Relaxed structures: YAu8Al4

One point defect at a time was put into YAu8Al4: H interstitial; C interstitial. The perfect cell has 26 atoms. Its lattice was held, and the atoms relaxed.

YAu8Al4 (C2/m), relaxed in r2SCAN:
{"group": "C2/m", "cell": {"a": 10.652, "b": 9.109, "c": 5.521, "beta": 121.22}, "sites": [["Al", "4e", 0.25, 0.25, 0], ["Al", "4f", 0.25, 0.25, 0.5], ["Au", "4g", 0, 0.3248, 0], ["Au", "4h", 0, 0.2192, 0.5], ["Au", "4i", 0.1751, 0.5, 0.6748], ["Au", "4i", 0.2194, 0, 0.7196], ["Y", "2a", 0, 0, 0]]}

YAu8Al4 (C2/m), relaxed in PBEsol:
{"group": "C2/m", "cell": {"a": 10.569, "b": 9.04, "c": 5.476, "beta": 121.21}, "sites": [["Al", "4e", 0.25, 0.25, 0], ["Al", "4f", 0.25, 0.25, 0.5], ["Au", "4g", 0, 0.3298, 0], ["Au", "4h", 0, 0.2186, 0.5], ["Au", "4i", 0.1702, 0.5, 0.6705], ["Au", "4i", 0.2183, 0, 0.7181], ["Y", "2a", 0, 0, 0]]}

A neutral H interstitial in YAu8Al4 (C2/m), 26-atom cell, relaxed in r2SCAN:
27
Lattice="-4.5547 4.5547 2.7604 4.5547 4.5547 2.7604 4.5547 4.5547 -8.2813" pbc="T T T"
Y 4.454 4.629 -8.196
Au 2.451 4.554 -5.524
Au 5.975 8.993 -5.526
Au 2.879 9.051 -5.52
Au 4.472 6.47 -5.447
Al 2.221 6.828 -4.083
Al 6.775 6.823 -4.087
Al 2.301 11.363 -4.077
Al 6.692 11.382 -4.069
Au 1.582 4.592 -2.693
Y 4.523 4.55 -2.74
Au -0.053 7.16 -2.695
Au 4.501 7.508 -2.723
Au 1.987 9.111 -2.721
Au 4.497 10.735 -2.662
Al 2.274 2.288 -1.333
Al 2.255 6.842 -1.344
Al 6.775 6.848 -1.342
Au -0.057 6.128 0.001
Au 0.253 3.188 0.127
Au 2.698 4.632 0.065
Au 4.544 6.692 0.078
Au 2.911 9.112 0.093
Al 2.167 6.838 1.403
H 3.323 6.524 2.822
Au -0.033 7.052 2.788
Au 1.896 9.127 2.815

A neutral H interstitial in YAu8Al4 (C2/m), 26-atom cell, relaxed in PBEsol:
27
Lattice="-4.52 4.52 2.738 4.52 4.52 2.738 4.52 4.52 -8.214" pbc="T T T"
Y 4.445 4.558 -8.138
Au 2.456 4.521 -5.463
Au 2.916 8.997 -5.463
Au 5.925 8.958 -5.464
Au 4.448 6.435 -5.404
Al 6.726 6.777 -4.055
Al 2.205 6.776 -4.05
Al 2.267 11.288 -4.046
Al 6.646 11.302 -4.027
Y 4.484 4.528 -2.71
Au 1.516 4.552 -2.671
Au -0.051 7.105 -2.681
Au 4.467 7.504 -2.703
Au 1.951 9.043 -2.697
Au 4.46 10.585 -2.648
Al 2.246 2.271 -1.319
Al 2.234 6.792 -1.333
Al 6.725 6.796 -1.328
Au -0.059 6.062 0.005
Au 0.19 3.177 0.114
Au 2.637 4.585 0.064
Au 4.503 6.598 0.063
Au 2.934 9.048 0.081
Al 2.15 6.8 1.384
H 3.345 6.444 2.796
Au -0.038 7.025 2.771
Au 1.892 9.053 2.793

A neutral C interstitial in YAu8Al4 (C2/m), 26-atom cell, relaxed in r2SCAN:
27
Lattice="-4.5547 4.5547 2.7604 4.5547 4.5547 2.7604 4.5547 4.5547 -8.2813" pbc="T T T"
Au 2.554 4.486 -5.682
Au 6.102 8.877 -5.614
Y 0.126 8.965 -5.421
Au 4.593 6.335 -5.283
Al 2.31 6.752 -4.191
Al 2.444 11.221 -4.082
Au 1.564 4.517 -2.918
Au 2.043 8.975 -2.87
Au -0.002 7.032 -2.652
Au 4.588 7.45 -2.571
Au 4.594 10.521 -2.642
Al 2.302 6.755 -1.43
Al 2.309 11.312 -1.357
Al -2.277 6.782 -1.343
Au 2.68 4.552 -0.181
Au 2.967 9.08 -0.064
Y -0.02 9.051 -0.027
Au 0.008 6.053 0.095
Au 4.57 6.617 0.241
Au 0.325 3.139 0.384
Al 2.062 7.012 1.258
Al -2.181 6.803 1.425
C 3.494 6.223 2.278
Au -1.473 4.413 2.629
Au 1.926 9.149 2.749
Au 0.061 7.08 2.93
Al 2.434 6.701 3.971

A neutral C interstitial in YAu8Al4 (C2/m), 26-atom cell, relaxed in PBEsol:
27
Lattice="-4.52 4.52 2.738 4.52 4.52 2.738 4.52 4.52 -8.214" pbc="T T T"
Au 2.563 4.447 -5.589
Au 6.067 8.85 -5.575
Au 3.121 8.915 -5.547
Y 0.154 8.884 -5.368
Au 4.569 6.325 -5.291
Al 2.297 6.706 -4.151
Al 2.393 11.155 -4.052
Au 1.52 4.474 -2.855
Au 2.033 8.922 -2.797
Au 0.017 6.99 -2.67
Au 4.579 10.412 -2.659
Au 4.561 7.424 -2.575
Al 2.302 6.7 -1.416
Al 2.305 11.23 -1.349
Au 2.639 4.508 -0.141
Au 0.004 5.978 0.048
Y -0.018 8.992 -0.049
Au 2.992 9.024 -0.023
Au 4.519 6.534 0.231
Au 0.27 3.103 0.308
Al 2.011 6.985 1.238
Al -2.166 6.754 1.411
Al 2.254 11.244 1.407
C 3.401 6.091 2.235
Au 1.933 9.066 2.78
Au 0.043 7.034 2.894
Al 2.4 6.656 3.96
